Trigonal B4N2PAs from first principles

The starting structure is that of BP (P6_3mc), with 1/2 of the P replaced by N and 1/4 of the P replaced by As in one ordered arrangement.

PBE: plane-wave DFT (VASP), gave the structure
SevenNet-0: machine-learned potential, relaxed for itself

Computing times, on virtual CPUs of a shared server
Method | k-points | One run
PBE (VASP) | 15×15×4 | 61 s on 1 CPU
r2SCAN (VASP) | 15×15×4 | 3.2 min on 1 CPU
SevenNet-0 | n/a | under 1 s on 1 CPU
One run is the wall time to compute the 8-atom cell from scratch, at fixed geometry with those k-points, plus any analysis of its bands, orbitals and charges, which differs between methods.

The density of states is a broadened average over interpolated bands, and can be 20% or more from the value at the Fermi level itself. The formation energy's elemental references include orthorhombic P. The hardness isn't simulated, but is estimated as 0.151 times the shear modulus, by Teter's empirical rule. In tests on known covalent crystals, that was typically within 20% of the measured hardness, and at times 50% off. It leaves out the hardening of real samples by alloying, dopants and other defects.

The crystal is trigonal (P3m1). Its primitive cell in fractional coordinates:
a, b, c = 2.954, 2.954, 9.912 Å; α, β, γ = 90°, 90°, 120°
B 0.6667 0.3333 0.2657
B 0.3333 0.6667 0.9883
B 0.6667 0.3333 0.7787
B 0.3333 0.6667 0.477
N 0.6667 0.3333 0.428
N 0.6667 0.3333 0.9379
P 0.3333 0.6667 0.1874
As 0.3333 0.6667 0.687

At 0 K, PBE finds no imaginary vibration at the zone centre.

Property | PBE | SevenNet-0
Formation energy (eV/atom) | −0.023 | −0.176
Volume per atom (Å³) | 9.36 | 8.99
Bulk modulus (GPa) | 196 | 320
Vickers hardness estimate (GPa) | 20.3 | 14.4
Density of states at E_F (states/eV per atom) | 0.06 | n/a
Shear modulus (GPa) | 135 | 95
Debye temperature from elasticity (K) | 915 | 779
Highest phonon at Γ (cm⁻¹) | 962 | 1073

It has no band gap in PBE.